Sc8TeSe3 (I4mm)

This crystal was built from Sc2S (P4/nmm) by replacing 25% of the S by Te in an ordered pattern, then replacing S by Se.

VASP relaxed the cell in r2SCAN, with PBE PAW potentials (Sc_sv, Se, Te), a 520 eV cutoff, Gaussian smearing of 0.1 eV. A copy was also relaxed with PBEsol (VASP) and the machine-learned potential MACE-MPA-0.

Computing times, on virtual CPUs of a shared AMD EPYC server
Method | k-points | One run
r2SCAN (VASP) | 6×6×6 | 3.6 min on 8 CPUs
PBEsol (VASP) | 6×6×6 | 2.6 min on 4 CPUs
mBEEF (VASP) | 6×6×6 | 5.7 min on 4 CPUs
MACE-MPA-0 | n/a | under 1 s on 1 CPU
One run is the wall time to compute the 12-atom cell from scratch, at fixed geometry with those k-points, plus any analysis of its bands, orbitals and charges, which differs between methods.

The density of states is a broadened average over interpolated bands, and can be 20% or more from the value at the Fermi level itself.

Method | Formation energy (eV/atom) | Volume per atom (Å³) | Density of states within 0.4 eV of E_F (states/eV per atom)
r2SCAN | −1.091 | 23.23 | 0.75
PBEsol | −0.965 | 22.25 | 0.91
MACE-MPA-0 | −0.938 | 22.83 | n/a

It has no band gap in r2SCAN, and the states at the Fermi level are mainly Sc d. r2SCAN in the program GPAW has no result, as it didn't converge within the allowed steps.

At 0 K, MACE-MPA-0 finds it unstable, with imaginary vibration at the zone centre (down to 29i cm⁻¹).

data_Sc8TeSe3
_symmetry_space_group_name_H-M 'I4mm'
_symmetry_Int_Tables_number 107
_cell_length_a 5.444
_cell_length_b 5.444
_cell_length_c 18.811
_cell_angle_alpha 90
_cell_angle_beta 90
_cell_angle_gamma 90
loop_
_atom_site_label
_atom_site_fract_x
_atom_site_fract_y
_atom_site_fract_z
Te1 0 0 0.9426
Se1 0 0 0.4337
Se2 0 0.5 0.0672
Sc1 0 0 0.7858
Sc2 0 0 0.2893
Sc3 0 0.5 0.2107
Sc4 0 0 0.1039
Sc5 0 0 0.5955
Sc6 0 0.5 0.3967